Crystal record: NbCoGe (P4/nmm)

This crystal was modelled from ZrCoGe (P4/nmm) by replacing Zr by Nb.

r2SCAN: meta-GGA DFT (our DFT code), gave the structure
PBEsol: plane-wave DFT (our DFT code), relaxed for itself
MACE-MPA-0: machine-learned potential, relaxed for itself
AM05: plane-wave DFT (VASP), at the r2SCAN geometry

Computing times, on virtual CPUs of a shared Intel Xeon server
Method | k-points | One run
r2SCAN (our DFT code) | 11×11×6 | 2.5 min on 1 CPU
PBEsol (our DFT code) | 11×11×6 | 94 s on 1 CPU
AM05 (VASP) | 11×11×6 | not given
r2SCAN+rVV10 (our DFT code) | 11×11×6 | 96 s on 1 CPU
MACE-MPA-0 | n/a | 1.3 s on 1 CPU
One run is the wall time to compute the 6-atom cell from scratch, at fixed geometry with those k-points, plus any analysis of its bands, orbitals and charges, which differs between methods.

The properties listed below are for a state with no moment on Co. The density of states is a broadened average over interpolated bands, and can be 20% or more from the value at the Fermi level itself.

The crystal is tetragonal (P4/nmm). Its primitive cell in POSCAR format:
NbCoGe
1.0
3.6806 0 0
0 3.6806 0
0 0 6.2498
Co Ge Nb
2 2 2
Direct
0 0 0
0.5 0.5 0
0.5 0 0.7592
0 0.5 0.2408
0.5 0 0.3306
0 0.5 0.6694

Property | Method and value
Formation energy (eV/atom) | r2SCAN gives −0.393, PBEsol gives −0.507, MACE-MPA-0 gives −0.414
Volume per atom (Å³) | r2SCAN gives 14.11, PBEsol gives 13.91, MACE-MPA-0 gives 14.48
Bulk modulus (GPa) | PBEsol gives 212, MACE-MPA-0 gives 187
Density of states at E_F (states/eV per atom) | r2SCAN gives 0.40, PBEsol gives 0.45, AM05 gives 0.47
Shear modulus (GPa) | PBEsol gives 99, MACE-MPA-0 gives 57
Debye temperature from elasticity (K) | PBEsol gives 460, MACE-MPA-0 gives 356
Highest phonon at Γ (cm⁻¹) | r2SCAN gives 319, PBEsol gives 321, MACE-MPA-0 gives 276

It has no band gap in r2SCAN, and the states at the Fermi level are mainly Nb d and Co d.

At 0 K, r2SCAN finds no imaginary vibration at the zone centre.